Relaxed structures: WMoSe4

The amount of Sb in WMoSe4 was varied, by putting it in place of one Se atom (next to 3 W) in cells of 24 and 6 atoms. In each cell the atoms and the lattice relaxed.

Sb substituting for Se (next to 3 W) in WMoSe4 (P-6m2), 6.25% Sb, relaxed in rev-vdW-DF2 (VASP):
{"group": "P3m1", "cell": {"a": 6.611, "c": 13.179}, "sites": [["Mo", "1a", 0, 0, 0.9988], ["Mo", "3d", 0.0005, 0.5003, 0.9978], ["Sb", "1a", 0, 0, 0.3492], ["Se", "1a", 0, 0, 0.6329], ["Se", "1b", "1/3", "2/3", 0.1256], ["Se", "1b", "1/3", "2/3", 0.8706], ["Se", "3d", 0.0005, 0.5002, 0.3764], ["Se", "3d", 0.3327, 0.1664, 0.871], ["Se", "3d", 0.3349, 0.1675, 0.1251], ["Se", "3d", 0.5001, 0.0002, 0.6316], ["W", "1b", "1/3", "2/3", 0.5037], ["W", "3d", 0.3288, 0.1644, 0.5045]]}

Sb substituting for Se (next to 3 W) in WMoSe4 (P-6m2), 25% Sb, relaxed in rev-vdW-DF2 (VASP):
6
Lattice="3.2733 0 0 -1.6366 2.8347 0 0 0 13.7433" pbc="T T T"
Se 0 1.89 1.62
Sb 1.637 0.945 4.938
W 0 1.89 7.105
Se 1.637 0.945 8.779
Se 0 1.89 11.986
Mo 1.637 0.945 13.673
